Computed properties of YNbO4 (C2/m)

This crystal was modelled from AlNbO4 (C2/m) by replacing Al by Y.

Structure relaxed by r2SCAN in a DFT program. Also run on that structure: the hybrid HSE06. Relaxed separately: PBEsol.

Computing times, on virtual CPUs of a shared AMD EPYC server
Method | k-points | One run
r2SCAN | 8×8×5 | 2.1 min on 1 CPU
PBEsol | 8×8×5 | 69 s on 1 CPU
r2SCAN+D3(BJ)-ATM | 8×8×5 | 53 s on 1 CPU
HSE06 | 4×4×3 | 33 s on 2 CPUs
DD-PBE0 | 4×4×3 | 48 s on 2 CPUs
One run is the wall time to compute the 12-atom cell from scratch, at fixed geometry with those k-points, plus any analysis of its bands, orbitals and charges, which differs between methods. One run of DD-PBE0 leaves out the run for its permittivity. Semilocal runs correct the energies, forces and stresses of HSE06 for a coarse k-mesh, and a single run's time leaves them out.

The HSE06 k-mesh is coarse, which can put its gap about 0.05 eV off.

The crystal is monoclinic (C2/m). Its primitive cell in extended XYZ format, in Å:
12
Lattice="6.737 -1.9876 0.094 6.737 1.9876 0.094 -2.1024 0 6.8236" pbc="T T T"
O -0.119 0 2.523
O 11.491 0 4.489
O -0.248 0 6.639
O 11.62 0 0.372
O 1.887 0 4.407
O 9.484 0 2.605
O 4.437 0 2.191
O 6.935 0 4.82
Y 2.033 0 1.993
Y 9.339 0 5.019
Nb -0.169 0 4.828
Nb 11.541 0 2.183

Y has 6 O at 2.17 to 2.42 Å; Nb has 6 O at 1.81 to 2.31 Å.

Property | Method and value
Band gap (eV) | r2SCAN gives 3.84, HSE06 gives 4.87, PBEsol gives 3.37
Formation energy (eV/atom) | r2SCAN gives −3.355, PBEsol gives −3.151
Volume per atom (Å³) | r2SCAN gives 15.29, PBEsol gives 15.11
Harmonic-mean electron mass (m_e) | r2SCAN gives 1.250, HSE06 gives 1.150, PBEsol gives 1.212
Mean electronic permittivity | r2SCAN gives 3.98, PBEsol gives 4.31
Highest TO phonon at Γ (cm⁻¹) | r2SCAN gives 847, PBEsol gives 836

In r2SCAN the gap is indirect; the valence edge is mainly O p; the conduction edge is mainly Nb d.

A sample of this composition has been made, with a cell that fits C2/c (quoted by Mindat.org (n.d.)).

At 0 K, r2SCAN finds it unstable, with imaginary vibration at the zone centre (down to 48i cm⁻¹).